Relaxed structures: Cr

In pure Cr, every Cr atom was replaced by V, Mo or W. Each began in the structure of Cr, and the atoms and the lattice relaxed within its symmetry.

Cr (Im-3m), relaxed in PBE (Quantum ESPRESSO):
{"group": "Im-3m", "cell": {"a": 2.848}, "sites": [["Cr", "2a", 0, 0, 0]]}
